Relaxed structures: YInGeSiO7

Biaxial strain was applied to YInGeSiO7 in the (001) plane. Positive strain is tensile. Indices refer to the conventional cell of the ordered crystal (P1). The atoms and the rest of the lattice relaxed, so that the only stress is the imposed one.

YInGeSiO7 (P1), -1% biaxial strain in the (001) plane, relaxed in PBE (VASP):
11
Lattice="-0.7044 -1.5641 -5.467 -0.686 5.5209 -0.0044 4.8161 0 0.0029" pbc="T T T"
O 1.681 -1.311 -5.183
O 2.638 1.992 -5.1
Si 1.747 3.085 -4.24
Y -0.692 0.563 -3.863
O 0.566 2.351 -3.366
O 2.741 4.025 -3.307
O 3.019 1.467 -2.155
O 0.722 -0.282 -2.142
In 4.089 3.3 -1.717
Ge 1.666 0.878 -1.214
O 0.656 2.151 -0.522

YInGeSiO7 (P1), +1% biaxial strain in the (001) plane, relaxed in PBE (VASP):
11
Lattice="-0.7126 -1.6028 -5.3684 -0.6998 5.6324 0.0036 4.9134 0 -0.0024" pbc="T T T"
O 1.739 -1.379 -5.116
O 2.706 2.036 -5.006
Si 1.799 3.138 -4.162
Y 4.197 0.577 -3.757
O 0.593 2.396 -3.307
O 2.798 4.103 -3.243
O 0.733 -0.277 -2.108
O 3.057 1.526 -2.114
In 4.193 3.367 -1.699
Ge 1.692 0.901 -1.198
O 0.655 2.157 -0.498

YInGeSiO7 (P1), +2% biaxial strain in the (001) plane, relaxed in PBE (VASP):
11
Lattice="-0.7181 -1.6205 -5.3197 -0.7067 5.6882 0.0059 4.962 0 -0.0039" pbc="T T T"
O 1.766 -1.413 -5.083
O 2.739 2.061 -4.96
Si 1.823 3.166 -4.124
Y 4.234 0.585 -3.706
O 0.606 2.421 -3.277
O 2.826 4.143 -3.212
O 0.738 -0.274 -2.092
O 3.075 1.554 -2.093
In 4.244 3.401 -1.69
Ge 1.705 0.912 -1.189
O 0.655 2.161 -0.487

YInGeSiO7 (P1), +2% biaxial strain in the (001) plane, other dimensions held, relaxed in PBE (VASP):
11
Lattice="-0.7223 -1.6156 -5.4175 -0.7067 5.6882 0 4.962 0 0" pbc="T T T"
O 1.766 -1.413 -5.184
O 2.737 2.065 -5.044
Si 1.821 3.177 -4.207
Y 4.24 0.603 -3.777
O 0.604 2.438 -3.347
O 2.829 4.149 -3.29
O 0.73 -0.272 -2.116
O 3.071 1.546 -2.127
In 4.233 3.398 -1.716
Ge 1.706 0.904 -1.2
O 0.647 2.154 -0.497
